Relaxed structures: MgSnBi2

In MgSnBi2, every Bi atom was replaced by P or Sb. Each began in the structure of MgSnBi2, and the atoms and the lattice relaxed within its symmetry.

MgSnBi2 (R3m), relaxed in r2SCAN (VASP):
{"group": "R3m", "cell": {"a": 4.779, "c": 22.62}, "sites": [["Bi", "3a", 0, 0, 0.0104], ["Bi", "3a", 0, 0, 0.495], ["Mg", "3a", 0, 0, 0.3614], ["Sn", "3a", 0, 0, 0.8832]]}

MgSnBi2 (R3m), relaxed in LDA+SOC (VASP):
{"group": "R3m", "cell": {"a": 4.784, "c": 21.757}, "sites": [["Bi", "3a", 0, 0, 0.0156], ["Bi", "3a", 0, 0, 0.4942], ["Mg", "3a", 0, 0, 0.3579], ["Sn", "3a", 0, 0, 0.8823]]}

MgSnP2 (R3m), relaxed in PBE (Quantum ESPRESSO):
{"group": "R3m", "cell": {"a": 4.171, "c": 20.439}, "sites": [["Mg", "3a", 0, 0, 0.6334], ["P", "3a", 0, 0, 0.5032], ["P", "3a", 0, 0, 0.9967], ["Sn", "3a", 0, 0, 0.1167]]}

MgSnP2 (R3m), relaxed in LDA+SOC (VASP):
{"group": "R3m", "cell": {"a": 4.108, "c": 20.069}, "sites": [["Mg", "3a", 0, 0, 0.6332], ["P", "3a", 0, 0, 0.5037], ["P", "3a", 0, 0, 0.9961], ["Sn", "3a", 0, 0, 0.1169]]}

MgSnSb2 (R3m), relaxed in PBE (Quantum ESPRESSO):
{"group": "R3m", "cell": {"a": 4.684, "c": 22.535}, "sites": [["Mg", "3a", 0, 0, 0.3646], ["Sb", "3a", 0, 0, 0.007], ["Sb", "3a", 0, 0, 0.4957], ["Sn", "3a", 0, 0, 0.8827]]}

MgSnSb2 (R3m), relaxed in LDA+SOC (VASP):
{"group": "R3m", "cell": {"a": 4.6, "c": 21.965}, "sites": [["Mg", "3a", 0, 0, 0.6353], ["Sb", "3a", 0, 0, 0.5047], ["Sb", "3a", 0, 0, 0.9922], ["Sn", "3a", 0, 0, 0.1177]]}

MgSnSb2 (R3m), held on the lattice of MgSnBi2, relaxed in r2SCAN (VASP):
{"group": "R3m", "cell": {"a": 4.779, "c": 22.616}, "sites": [["Mg", "3a", 0, 0, 0.6357], ["Sb", "3a", 0, 0, 0.5031], ["Sb", "3a", 0, 0, 0.9938], ["Sn", "3a", 0, 0, 0.1174]]}

MgSnSb2 (R3m), held on the lattice of MgSnBi2, relaxed in PBE (Quantum ESPRESSO):
{"group": "R3m", "cell": {"a": 4.837, "c": 22.611}, "sites": [["Mg", "3a", 0, 0, 0.3637], ["Sb", "3a", 0, 0, 0.0075], ["Sb", "3a", 0, 0, 0.4966], ["Sn", "3a", 0, 0, 0.8822]]}

MgSnSb2 (R3m), held on the lattice of MgSnBi2, relaxed in LDA+SOC (VASP):
{"group": "R3m", "cell": {"a": 4.785, "c": 21.748}, "sites": [["Mg", "3a", 0, 0, 0.3628], ["Sb", "3a", 0, 0, 0.0096], ["Sb", "3a", 0, 0, 0.4963], ["Sn", "3a", 0, 0, 0.8813]]}
